Relaxed structures: Zr3NiCu2Al3

One point defect at a time was put into Zr3NiCu2Al3: Cu-on-Zr antisite; Cu interstitial. The perfect cell has 27 atoms. Its lattice was held, and the atoms relaxed.

Zr3NiCu2Al3 (P31m), relaxed in r2SCAN+SOC:
{"group": "P31m", "cell": {"a": 6.521, "c": 3.973}, "sites": [["Al", "3c", 0, 0.2432, 0.5001], ["Cu", "2b", "1/3", "2/3", 0.4999], ["Ni", "1a", 0, 0, 0], ["Zr", "3c", 0, 0.5913, 0]]}

A neutral Cu-on-Zr antisite in Zr3NiCu2Al3 (P31m), 27-atom cell, relaxed in r2SCAN:
27
Lattice="-6.5213 0 -3.9732 -3.2606 -5.6476 3.9732 -3.2606 5.6476 3.9732" pbc="T T T"
Al -7.303 -1.369 -2.036
Al -4.945 -0.007 -2.036
Al -7.314 1.373 -1.937
Zr -8.461 -3.312 -0.001
Zr -5.179 -2.326 -0.014
Ni -6.489 -0.056 -0.012
Zr -9.177 0.005 0.026
Zr -2.683 0.024 -0.001
Zr -5.198 2.303 0.026
Cu -8.465 3.367 0.005
Al -7.313 1.371 1.935
Cu -9.753 1.911 1.941
Cu -6.561 3.755 1.941
Cu -6.516 -3.767 1.99
Cu -9.818 -1.912 2.037
Cu -3.262 -1.888 1.99
Al -7.314 -1.377 2.011
Al -4.933 -0.002 2.011
Cu -3.217 1.899 2.037
Zr -9.198 0.025 3.945
Zr -5.204 2.33 3.945
Zr -5.183 -2.317 3.984
Ni -6.512 -0.017 3.993
Al -7.309 -1.375 5.981
Al -4.937 -0.005 5.981
Al -7.309 1.365 5.962
Ni -6.522 0.001 7.933

A neutral Cu-on-Zr antisite in Zr3NiCu2Al3 (P31m), 27-atom cell, relaxed in PBEsol:
27
Lattice="-6.4928 0 -3.9355 -3.2464 -5.6229 3.9355 -3.2464 5.6229 3.9355" pbc="T T T"
Al -7.277 -1.371 -2.018
Al -4.913 -0.006 -2.018
Al -7.289 1.378 -1.91
Zr -8.422 -3.296 -0.001
Zr -5.153 -2.321 -0.02
Ni -6.458 -0.06 -0.014
Zr -9.14 0 0.025
Zr -2.674 0.023 -0.001
Zr -5.169 2.293 0.025
Cu -8.426 3.349 0.002
Al -7.286 1.373 1.905
Cu -9.712 1.904 1.919
Cu -6.532 3.74 1.919
Cu -6.486 -3.747 1.971
Cu -9.774 -1.9 2.02
Cu -3.251 -1.879 1.971
Al -7.285 -1.379 1.991
Al -4.903 -0.004 1.991
Cu -3.207 1.892 2.02
Zr -9.154 0.024 3.91
Zr -5.182 2.317 3.91
Zr -5.161 -2.307 3.953
Ni -6.485 -0.014 3.956
Al -7.282 -1.377 5.929
Al -4.905 -0.005 5.929
Al -7.283 1.368 5.908
Ni -6.496 0.006 7.86

A neutral Cu interstitial in Zr3NiCu2Al3 (P31m), 27-atom cell, relaxed in r2SCAN:
28
Lattice="-6.5213 0 -3.9732 -3.2606 -5.6476 3.9732 -3.2606 5.6476 3.9732" pbc="T T T"
Al -7.267 -1.413 -2.052
Al -7.267 1.479 -2.052
Al -4.956 0.033 -2.048
Zr -8.691 0.033 -0.072
Ni -6.327 0.033 -0.067
Zr -8.478 -3.276 -0.014
Zr -5.238 -2.335 -0.026
Zr -2.747 0.033 -0.003
Ni -0.124 0.033 0.024
Zr -5.238 2.4 -0.026
Zr -8.478 3.342 -0.014
Al -4.99 0.033 1.843
Cu -9.838 -1.736 1.875
Cu -9.838 1.802 1.875
Al -4.134 -4.22 2.01
Cu -6.584 -3.751 1.959
Al -7.303 -1.371 2.006
Al -7.303 1.437 2.006
Cu -6.584 3.817 1.959
Al -4.134 4.286 2.01
Cu -3.315 -1.795 2.077
Cu -3.315 1.86 2.077
Zr -5.355 -2.399 4.004
Zr -9.265 0.033 3.957
Ni -6.796 0.033 3.991
Cu -4.459 0.033 4.045
Zr -5.355 2.465 4.004
Al -5.102 0.033 6.188

A neutral Cu interstitial in Zr3NiCu2Al3 (P31m), 27-atom cell, relaxed in PBEsol:
28
Lattice="-6.4928 0 -3.9355 -3.2464 -5.6229 3.9355 -3.2464 5.6229 3.9355" pbc="T T T"
Al -7.235 -1.422 -2.032
Al -4.926 0.033 -2.037
Al -7.235 1.487 -2.032
Zr -8.648 0.033 -0.08
Ni -6.294 0.033 -0.071
Zr -8.436 -3.256 -0.012
Zr -5.214 -2.331 -0.031
Zr -2.736 0.033 -0.003
Ni -0.136 0.033 0.029
Zr -5.214 2.397 -0.031
Zr -8.436 3.322 -0.012
Cu -9.798 -1.719 1.847
Al -4.958 0.033 1.819
Cu -9.798 1.785 1.847
Cu -6.554 -3.734 1.937
Cu -6.554 3.799 1.937
Al -4.118 -4.193 1.995
Al -7.274 -1.369 1.979
Al -7.274 1.435 1.979
Al -4.118 4.259 1.995
Cu -3.303 -1.786 2.068
Cu -3.303 1.852 2.068
Al -11.568 0.033 2.218
Zr -9.22 0.033 3.918
Zr -5.342 -2.391 3.97
Ni -6.764 0.033 3.951
Cu -4.438 0.033 4.019
Zr -5.342 2.456 3.97

A neutral Cu interstitial in Zr3NiCu2Al3 (P31m), 27-atom cell, relaxed in r2SCAN+SOC:
28
Lattice="-6.5208 0 -3.9732 -3.2604 -5.6472 3.9732 -3.2604 5.6472 3.9732" pbc="T T T"
Al -7.267 -1.413 -2.052
Al -7.267 1.479 -2.052
Al -4.956 0.033 -2.047
Zr -8.692 0.033 -0.071
Ni -6.328 0.033 -0.067
Zr -8.478 -3.275 -0.014
Zr -5.237 -2.334 -0.026
Zr -2.746 0.033 -0.002
Ni -0.124 0.033 0.024
Zr -5.237 2.4 -0.026
Zr -8.478 3.341 -0.014
Al -4.989 0.033 1.843
Cu -9.838 -1.737 1.876
Cu -9.838 1.803 1.876
Al -4.133 -4.219 2.009
Cu -6.583 -3.751 1.959
Al -7.303 -1.371 2.006
Al -7.303 1.437 2.006
Cu -6.583 3.816 1.959
Al -4.133 4.285 2.009
Cu -3.314 -1.795 2.075
Cu -3.314 1.861 2.075
Zr -5.353 -2.4 4.003
Zr -9.266 0.033 3.957
Ni -6.796 0.033 3.99
Cu -4.46 0.033 4.046
Zr -5.353 2.465 4.003
Al -5.1 0.033 6.189
